Relaxed structures: GaAl2N3

Films of GaAl2N3 with (100) faces were cut to different thicknesses. Each has the bulk's composition, and bare surfaces. Indices refer to the conventional cell of the ordered crystal (I-4m2). On the cubic axes of the simpler crystal in which Al and Ga aren't told apart, (100) is of the type {110}. The in-plane lattice was held at the bulk's, and all atoms relaxed.

GaAl2N3 (I-4m2), relaxed in HSE06:
{"group": "I-4m2", "cell": {"a": 3.121, "c": 13.199}, "sites": [["Al", "4e", 0, 0, 0.3315], ["Ga", "2a", 0, 0, 0], ["N", "2d", 0, 0.5, 0.75], ["N", "4f", 0, 0.5, 0.0877]]}

GaAl2N3 (I-4m2), relaxed in r2SCAN+D3(BJ):
{"group": "I-4m2", "cell": {"a": 3.114, "c": 13.168}, "sites": [["Al", "4e", 0, 0, 0.3316], ["Ga", "2a", 0, 0, 0], ["N", "2d", 0, 0.5, 0.75], ["N", "4f", 0, 0.5, 0.0878]]}

The (100) surface of GaAl2N3 (I-4m2), 4.7 Å film, relaxed in HSE06:
18
Lattice="3.1211 0 0 0 13.1986 0 0 0 16.1278" pbc="T T F"
N 0 1.241 6.464
N 0 5.492 6.503
N 0 10.007 6.531
Al 1.561 2.079 6.659
Ga 1.561 6.439 6.667
Al 1.561 10.856 6.678
Ga 0 0.076 8.064
N 1.561 3.349 8.064
Al 0 4.395 8.064
N 1.561 7.819 8.064
Al 0 8.88 8.064
N 1.561 12.144 8.064
Al 1.561 10.856 9.449
Al 1.561 2.079 9.469
Ga 1.561 6.439 9.461
N 0 5.492 9.625
N 0 10.007 9.597
N 0 1.241 9.664

The (100) surface of GaAl2N3 (I-4m2), 4.7 Å film, relaxed in PBEsol:
18
Lattice="3.1278 0 0 0 13.2161 0 0 0 16.1278" pbc="T T F"
N 0 1.229 6.445
N 0 5.49 6.487
N 0 10.019 6.52
Al 1.564 2.079 6.652
Ga 1.564 6.443 6.672
Al 1.564 10.881 6.673
Ga 0 0.088 8.064
N 1.564 3.353 8.064
Al 0 4.403 8.064
N 1.564 7.833 8.064
Al 0 8.9 8.064
N 1.564 12.174 8.064
Al 1.564 2.079 9.476
Ga 1.564 6.443 9.456
Al 1.564 10.881 9.454
N 0 5.49 9.641
N 0 10.019 9.608
N 0 1.229 9.682

The (100) surface of GaAl2N3 (I-4m2), 4.7 Å film, relaxed in r2SCAN:
18
Lattice="3.1232 0 0 0 13.2089 0 0 0 16.1278" pbc="T T F"
N 0 1.238 6.46
N 0 5.491 6.502
N 0 10.018 6.532
Al 1.562 2.079 6.653
Ga 1.562 6.443 6.667
Al 1.562 10.871 6.672
Ga 0 0.078 8.064
N 1.562 3.347 8.064
Al 0 4.394 8.064
N 1.562 7.827 8.064
Al 0 8.889 8.064
N 1.562 12.156 8.064
Al 1.562 2.079 9.475
Ga 1.562 6.443 9.461
Al 1.562 10.871 9.456
N 0 5.491 9.626
N 0 10.018 9.595
N 0 1.238 9.668

The (100) surface of GaAl2N3 (I-4m2), 4.7 Å film, relaxed in r2SCAN+D3(BJ):
18
Lattice="3.1138 0 0 0 13.1677 0 0 0 16.1278" pbc="T T F"
N 0 1.231 6.455
N 0 5.47 6.498
N 0 9.983 6.53
Al 1.557 2.076 6.65
Ga 1.557 6.426 6.665
Al 1.557 10.84 6.67
Ga 0 0.082 8.064
N 1.557 3.335 8.064
Al 0 4.382 8.064
N 1.557 7.802 8.064
Al 0 8.863 8.064
N 1.557 12.119 8.064
Al 1.557 2.076 9.478
Ga 1.557 6.426 9.463
Al 1.557 10.84 9.458
N 0 5.47 9.629
N 0 9.983 9.598
N 0 1.231 9.673

The (100) surface of GaAl2N3 (I-4m2), 6.3 Å film, relaxed in HSE06:
24
Lattice="3.1211 0 0 0 13.1986 0 0 0 17.6917" pbc="T T F"
N 0 1.27 6.519
N 0 5.429 6.533
N 0 10.033 6.493
Ga 1.561 6.374 6.705
Al 1.561 10.864 6.686
Al 1.561 2.096 6.763
Al 0 8.845 7.921
Ga 0 0.057 8.01
N 1.561 7.793 7.982
N 1.561 12.124 8.05
N 1.561 3.33 8.147
Al 0 4.379 8.069
N 0 9.929 9.545
N 0 5.524 9.642
Al 1.561 10.978 9.622
N 0 1.193 9.71
Ga 1.561 6.656 9.682
Al 1.561 2.246 9.771
Al 0 8.695 10.929
Al 0 4.265 11.006
Ga 0 12.973 10.987
N 1.561 3.434 11.199
N 1.561 7.869 11.173
N 1.561 12.028 11.159

The (100) surface of GaAl2N3 (I-4m2), 6.3 Å film, relaxed in PBEsol:
24
Lattice="3.1278 0 0 0 13.2161 0 0 0 17.6917" pbc="T T F"
N 0 1.257 6.51
N 0 5.417 6.516
N 0 10.055 6.472
Ga 1.564 6.369 6.704
Al 1.564 10.898 6.674
Al 1.564 2.095 6.766
Al 0 8.862 7.902
Ga 0 0.067 8.022
N 1.564 7.805 7.966
Al 0 4.383 8.074
N 1.564 12.151 8.055
N 1.564 3.331 8.157
N 0 9.939 9.535
N 0 5.543 9.637
Al 1.564 10.991 9.618
N 0 1.196 9.726
Ga 1.564 6.675 9.67
Al 1.564 2.254 9.79
Al 0 8.703 10.926
Al 0 4.29 11.018
Ga 0 12.977 10.988
N 1.564 3.447 11.219
N 1.564 7.865 11.182
N 1.564 12.025 11.176

The (100) surface of GaAl2N3 (I-4m2), 6.3 Å film, relaxed in r2SCAN:
24
Lattice="3.1232 0 0 0 13.2089 0 0 0 17.6917" pbc="T T F"
N 0 1.261 6.521
N 0 5.43 6.528
N 0 10.05 6.491
Ga 1.562 6.379 6.7
Al 1.562 10.885 6.676
Al 1.562 2.091 6.763
Al 0 8.855 7.913
Ga 0 0.056 8.017
N 1.562 7.802 7.975
N 1.562 3.329 8.146
Al 0 4.379 8.066
N 1.562 12.133 8.056
N 0 9.933 9.545
N 0 5.528 9.636
Al 1.562 10.983 9.626
N 0 1.198 9.716
Ga 1.562 6.661 9.674
Al 1.562 2.25 9.779
Al 0 8.696 10.929
Al 0 4.281 11.015
Ga 0 12.984 10.992
N 1.562 3.445 11.2
N 1.562 7.865 11.171
N 1.562 12.034 11.163

The (100) surface of GaAl2N3 (I-4m2), 6.3 Å film, relaxed in r2SCAN+D3(BJ):
24
Lattice="3.1138 0 0 0 13.1677 0 0 0 17.6917" pbc="T T F"
N 0 1.254 6.518
N 0 5.404 6.525
N 0 10.019 6.487
Ga 1.557 6.357 6.696
Al 1.557 10.858 6.675
Al 1.557 2.088 6.762
Al 0 8.829 7.91
Ga 0 0.061 8.022
N 1.557 7.776 7.972
Al 0 4.365 8.069
N 1.557 12.096 8.059
N 1.557 3.316 8.151
N 0 9.899 9.541
N 0 5.512 9.633
Al 1.557 10.949 9.623
N 0 1.192 9.719
Ga 1.557 6.645 9.669
Al 1.557 2.245 9.782
Al 0 8.672 10.93
Al 0 4.274 11.017
Ga 0 12.941 10.995
N 1.557 3.435 11.205
N 1.557 7.838 11.174
N 1.557 11.987 11.167

The (100) surface of GaAl2N3 (I-4m2), 7.8 Å film, relaxed in HSE06:
30
Lattice="3.1211 0 0 0 13.1986 0 0 0 19.2556" pbc="T T F"
N 0 1.228 6.476
N 0 5.483 6.519
N 0 9.99 6.546
Al 1.561 2.059 6.7
Ga 1.561 6.42 6.702
Al 1.561 10.825 6.715
Ga 0 0.043 8.012
Al 0 4.387 8.035
N 1.561 7.796 8.043
Al 0 8.854 8.026
N 1.561 3.333 8.063
N 1.561 12.105 8.061
N 0 1.182 9.628
Al 1.561 2.244 9.628
N 0 5.456 9.628
Ga 1.561 6.621 9.628
N 0 9.921 9.628
Al 1.561 11.014 9.628
Ga 0 0.043 11.243
N 1.561 3.333 11.192
Al 0 4.387 11.221
N 1.561 7.796 11.212
Al 0 8.854 11.23
N 1.561 12.105 11.195
Al 1.561 10.825 12.541
Al 1.561 2.059 12.556
Ga 1.561 6.42 12.554
N 0 5.483 12.736
N 0 9.99 12.709
N 0 1.228 12.779

The (100) surface of GaAl2N3 (I-4m2), 7.8 Å film, relaxed in PBEsol:
30
Lattice="3.1278 0 0 0 13.2161 0 0 0 19.2556" pbc="T T F"
N 0 1.212 6.458
N 0 5.485 6.501
N 0 9.999 6.531
Al 1.564 2.055 6.692
Ga 1.564 6.427 6.705
Al 1.564 10.846 6.704
Ga 0 0.048 8.011
Al 0 4.395 8.029
N 1.564 7.809 8.045
Al 0 8.87 8.022
N 1.564 3.338 8.058
N 1.564 12.128 8.059
N 0 1.185 9.628
Al 1.564 2.248 9.628
N 0 5.464 9.628
Ga 1.564 6.629 9.628
N 0 9.938 9.628
Al 1.564 11.032 9.628
Ga 0 0.048 11.245
N 1.564 3.338 11.197
Al 0 4.395 11.226
N 1.564 7.809 11.211
Al 0 8.87 11.234
N 1.564 12.128 11.197
Al 1.564 2.055 12.564
Ga 1.564 6.427 12.55
Al 1.564 10.846 12.552
N 0 9.999 12.725
N 0 1.212 12.798
N 0 5.485 12.755

The (100) surface of GaAl2N3 (I-4m2), 7.8 Å film, relaxed in r2SCAN:
30
Lattice="3.1232 0 0 0 13.2089 0 0 0 19.2556" pbc="T T F"
N 0 1.223 6.473
N 0 5.486 6.517
N 0 10 6.546
Al 1.562 2.058 6.693
Ga 1.562 6.427 6.701
Al 1.562 10.84 6.705
Ga 0 0.043 8.012
Al 0 4.389 8.032
N 1.562 7.804 8.046
Al 0 8.862 8.024
N 1.562 3.333 8.061
N 1.562 12.115 8.06
N 0 1.185 9.628
Al 1.562 2.245 9.628
N 0 5.456 9.628
Ga 1.562 6.623 9.628
N 0 9.93 9.628
Al 1.562 11.023 9.628
Ga 0 0.043 11.243
N 1.562 3.333 11.194
Al 0 4.389 11.224
N 1.562 7.804 11.21
Al 0 8.862 11.232
N 1.562 12.115 11.195
Al 1.562 2.058 12.562
Ga 1.562 6.427 12.555
Al 1.562 10.84 12.551
N 0 5.486 12.739
N 0 10 12.709
N 0 1.223 12.783

The (100) surface of GaAl2N3 (I-4m2), 7.8 Å film, relaxed in r2SCAN+D3(BJ):
30
Lattice="3.1138 0 0 0 13.1677 0 0 0 19.2556" pbc="T T F"
N 0 1.217 6.471
N 0 5.465 6.515
N 0 9.965 6.545
Al 1.557 2.055 6.693
Ga 1.557 6.409 6.701
Al 1.557 10.809 6.705
Ga 0 0.045 8.015
Al 0 4.376 8.035
N 1.557 7.779 8.048
Al 0 8.835 8.026
N 1.557 3.322 8.064
N 1.557 12.077 8.063
N 0 1.181 9.628
Al 1.557 2.239 9.628
N 0 5.439 9.628
Ga 1.557 6.603 9.628
N 0 9.899 9.628
Al 1.557 10.989 9.628
Ga 0 0.045 11.241
N 1.557 3.322 11.192
Al 0 4.376 11.221
N 1.557 7.779 11.207
Al 0 8.835 11.229
N 1.557 12.077 11.193
Al 1.557 2.055 12.562
Ga 1.557 6.409 12.555
Al 1.557 10.809 12.551
N 0 5.465 12.74
N 0 9.965 12.711
N 0 1.217 12.785

The (100) surface of GaAl2N3 (I-4m2), 9.4 Å film, relaxed in HSE06:
36
Lattice="3.1211 0 0 0 13.1986 0 0 0 20.8195" pbc="T T F"
N 0 1.236 6.489
N 0 5.453 6.527
N 0 10 6.535
Al 1.561 2.064 6.72
Ga 1.561 6.394 6.703
Al 1.561 10.832 6.71
Ga 0 0.043 8.011
N 1.561 7.786 8.022
Al 0 8.843 7.995
N 1.561 3.322 8.094
Al 0 4.373 8.051
N 1.561 12.108 8.061
N 0 1.181 9.642
N 0 5.46 9.63
Ga 1.561 6.62 9.638
N 0 9.922 9.601
Al 1.561 11.006 9.629
Al 1.561 2.245 9.674
Al 0 8.845 11.146
Ga 0 0.021 11.182
N 1.561 3.323 11.219
Al 0 4.407 11.191
N 1.561 7.781 11.178
N 1.561 12.06 11.19
N 0 9.922 12.725
N 0 1.186 12.797
Al 1.561 2.244 12.824
N 0 5.508 12.758
Ga 1.561 6.642 12.808
Al 1.561 10.972 12.769
Al 0 4.233 14.109
Al 0 8.664 14.099
Ga 0 12.993 14.117
N 1.561 3.4 14.285
N 1.561 7.835 14.33
N 1.561 12.052 14.293

The (100) surface of GaAl2N3 (I-4m2), 9.4 Å film, relaxed in PBEsol:
36
Lattice="3.1278 0 0 0 13.2161 0 0 0 20.8195" pbc="T T F"
N 0 1.223 6.471
N 0 5.451 6.508
N 0 10.009 6.516
Al 1.564 2.064 6.713
Ga 1.564 6.397 6.703
Al 1.564 10.855 6.696
Ga 0 0.049 8.01
Al 0 4.38 8.047
N 1.564 7.797 8.019
Al 0 8.858 7.986
N 1.564 3.327 8.092
N 1.564 12.132 8.056
N 0 1.183 9.644
N 0 5.47 9.628
Ga 1.564 6.629 9.634
N 0 9.938 9.596
Al 1.564 11.024 9.624
Al 1.564 2.248 9.676
Al 0 8.856 11.143
Ga 0 0.021 11.186
N 1.564 3.33 11.224
Al 0 4.416 11.196
N 1.564 7.791 11.176
N 1.564 12.078 11.191
N 0 9.935 12.727
N 0 1.189 12.801
Al 1.564 2.25 12.833
N 0 5.524 12.763
Ga 1.564 6.657 12.81
Al 1.564 10.988 12.772
Al 0 4.247 14.124
Al 0 8.672 14.107
Ga 0 13.005 14.116
N 1.564 3.401 14.304
N 1.564 7.831 14.348
N 1.564 12.059 14.312

The (100) surface of GaAl2N3 (I-4m2), 9.4 Å film, relaxed in r2SCAN:
36
Lattice="3.1232 0 0 0 13.2089 0 0 0 20.8195" pbc="T T F"
N 0 1.231 6.487
N 0 5.456 6.524
N 0 10.012 6.533
Al 1.562 2.063 6.715
Ga 1.562 6.4 6.7
Al 1.562 10.85 6.699
Ga 0 0.043 8.013
Al 0 4.374 8.048
N 1.562 7.794 8.021
Al 0 8.852 7.99
N 1.562 3.322 8.093
N 1.562 12.118 8.061
N 0 1.183 9.645
N 0 5.462 9.628
Ga 1.562 6.624 9.635
N 0 9.93 9.6
Al 1.562 11.015 9.628
Al 1.562 2.246 9.676
Al 0 8.85 11.143
Ga 0 0.02 11.184
N 1.562 3.326 11.22
Al 0 4.411 11.192
N 1.562 7.787 11.175
N 1.562 12.067 11.191
N 0 9.927 12.726
N 0 1.19 12.798
Al 1.562 2.247 12.829
N 0 5.513 12.758
Ga 1.562 6.647 12.807
Al 1.562 10.979 12.771
Al 0 4.245 14.121
Al 0 8.668 14.104
Ga 0 13.005 14.12
N 1.562 3.407 14.287
N 1.562 7.835 14.332
N 1.562 12.06 14.295

The (100) surface of GaAl2N3 (I-4m2), 9.4 Å film, relaxed in r2SCAN+D3(BJ):
36
Lattice="3.1138 0 0 0 13.1677 0 0 0 20.8195" pbc="T T F"
N 0 1.224 6.487
N 0 5.434 6.524
N 0 9.976 6.534
Al 1.557 2.06 6.717
Ga 1.557 6.382 6.702
Al 1.557 10.818 6.701
Ga 0 0.045 8.017
N 1.557 7.769 8.026
Al 0 8.825 7.995
N 1.557 3.311 8.098
Al 0 4.361 8.053
N 1.557 12.08 8.065
N 0 1.179 9.646
N 0 5.445 9.63
Ga 1.557 6.604 9.637
N 0 9.899 9.6
Al 1.557 10.981 9.628
Al 1.557 2.239 9.678
Al 0 8.823 11.142
Ga 0 0.02 11.183
N 1.557 3.315 11.219
Al 0 4.397 11.191
N 1.557 7.763 11.174
N 1.557 12.029 11.19
N 0 9.895 12.721
N 0 1.185 12.793
Al 1.557 2.241 12.825
N 0 5.496 12.754
Ga 1.557 6.629 12.802
Al 1.557 10.945 12.767
Al 0 4.234 14.119
Al 0 8.644 14.103
Ga 0 12.966 14.117
N 1.557 3.393 14.286
N 1.557 7.808 14.333
N 1.557 12.018 14.295
